Magnetic moments of Ho4Mn3Sb2Bi6 (P-4m2)

The starting structure is that of Ce4Ni3Bi8 (P-4m2), with Ce replaced by Ho, Ni replaced by Mn, and the Bi on one of its sites replaced by Sb.

Method
VASP relaxed the atoms and the lattice in PBE, with PBE PAW potentials (Mn_pv, Sb, Ho_3, Bi), a 520 eV cutoff, Gaussian smearing of 0.1 eV and 6×6×2 k-points along the computed cell's own vectors. The spins are collinear and spin–orbit coupling is left out, so no moment has an orbital part. An atom's moment is the part within a sphere round it, so the atoms' moments needn't add up to the cell's. In a test, such moments on V to Ni lay typically 0.2 to 0.4 μB from measured ordered moments. In a test, a search of spin orders like the one below ended with antiparallel spins for three in four known antiferromagnets, and with parallel ones for seven in eight ferromagnets.

Computing times, on virtual CPUs of a shared Intel Xeon server
Method | k-points | Work | Runs | Total CPU time
PBE (VASP) | 6×6×2 | 1 cell of 15 atoms, relaxed | 8 | 6.1 h
A total includes any relaxation, mostly from another method's geometry, and further runs for band edges, spin states, other properties or references, whose cells and meshes can differ.

The 4f electrons of Ho are frozen in the core, as in Ho³⁺, so no computed moment includes theirs. By Hund's rules the free ion has 10 μB, from spin and orbit together, and a crystal's field can lower that. The PBE formation energy is against the pure elements, each relaxed by the same method, and has no fitted corrections. In a test on known compounds, such values lay typically 0.05 eV per atom from measured enthalpies, and over 0.18 in one case of ten. It doesn't show whether the crystal is stable against other compounds.

Structure
The crystal is tetragonal (P-4m2). Its 15-atom cell in JSON:
{"lattice_angstrom": [[4.448, 0.0, 0.0], [0.0, 4.448, 0.0], [0.0, 0.0, 20.0641]], "species": ["Mn", "Mn", "Mn", "Sb", "Sb", "Ho", "Ho", "Ho", "Ho", "Bi", "Bi", "Bi", "Bi", "Bi", "Bi"], "fractional": [[0.5, 0.5, 0.5], [0.0, 0.0, 0.0], [0.0, 0.0, 0.5], [0.0, 0.0, 0.7573], [0.0, 0.0, 0.2427], [0.5, 0.0, 0.1196], [0.5, 0.0, 0.6328], [0.0, 0.5, 0.8804], [0.0, 0.5, 0.3672], [0.5, 0.5, 0.7567], [0.5, 0.5, 0.2433], [0.5, 0.0, 0.9265], [0.5, 0.0, 0.4094], [0.0, 0.5, 0.0735], [0.0, 0.5, 0.5906]]}

Spin moments in μB, without the 4f electrons of Ho, in the same order of atoms:
PBE: 3.69 −3.46 3.71 0.01 0.01 −0.03 −0.06 −0.03 −0.06 0.01 0.01 0.03 −0.04 0.03 −0.04

Results
Property | Method and value
Net spin moment of the 15-atom cell, without the 4f electrons of Ho | PBE gives 3.92 μB
Formation energy | PBE gives −0.328 eV/atom
Volume | PBE gives 26.46 Å³ per atom

In PBE the state given has antiparallel spins that don't cancel, and no gap or one of under 0.1 eV. Its spins started with sizes of 4 μB on Mn. The crystal was first relaxed from a start with parallel spins, and two other patterns of signs were then tried at that geometry. The lower lay 9 meV per atom of Mn below the first state, so it was relaxed in its turn and is the one given. The first had parallel spins, with a net moment of 11.77 μB for this cell. So small a difference leaves the true order open. The relaxation kept the symmetry of the atoms and their starting spins. Any distortions of under 0.02 Å were then averaged out.